Orthorhombic Ni4TiZrSi4 from first principles

Ni4TiZrSi4 was derived from Co4HfZrSi4 (Cmmm; itself made from Co2HfSi2 by substitution) by replacing Co by Ni, then replacing Hf by Ti.

The geometry is from PBEsol (VASP, 450 eV cutoff) under symmetry constraints. Values from the machine-learned potential MACE-MPA-0 follow a separate relaxation.

Computing times, on virtual CPUs of a shared server
Method | k-points | One run
PBEsol (VASP) | 7×7×6 | 3.6 min on 2 CPUs
r2SCAN (VASP) | 7×7×6 | 6.9 min on 6 CPUs
MACE-MPA-0 | n/a | under 1 s on 1 CPU
One run is the wall time to compute the 10-atom cell from scratch, at fixed geometry with those k-points, plus any analysis of its bands, orbitals and charges, which differs between methods.

The density of states is a broadened average over interpolated bands, and can be 20% or more from the value at the Fermi level itself. The properties listed below are for a state with no moment on Ni.

The crystal is orthorhombic, Cmmm (No. 65), with a = 5.184 Å, b = 9.731 Å, c = 5.179 Å. Its sites are Si 4i (0, 0.382, 0), 4j (0, 0.117, 1/2); Ni 8m (1/4, 1/4, 0.251); Zr 2a (0, 0, 0); Ti 2c (0, 1/2, 1/2).

At 0 K, MACE-MPA-0 finds no imaginary vibration in a supercell of 80 atoms.

Property | PBEsol | MACE-MPA-0
Formation energy (eV/atom) | −0.796 | −0.754
Volume per atom (Å³) | 13.06 | 13.43
Bulk modulus (GPa) | n/a | 171
Density of states at E_F (states/eV per atom) | 0.67 | n/a

It has no band gap in PBEsol.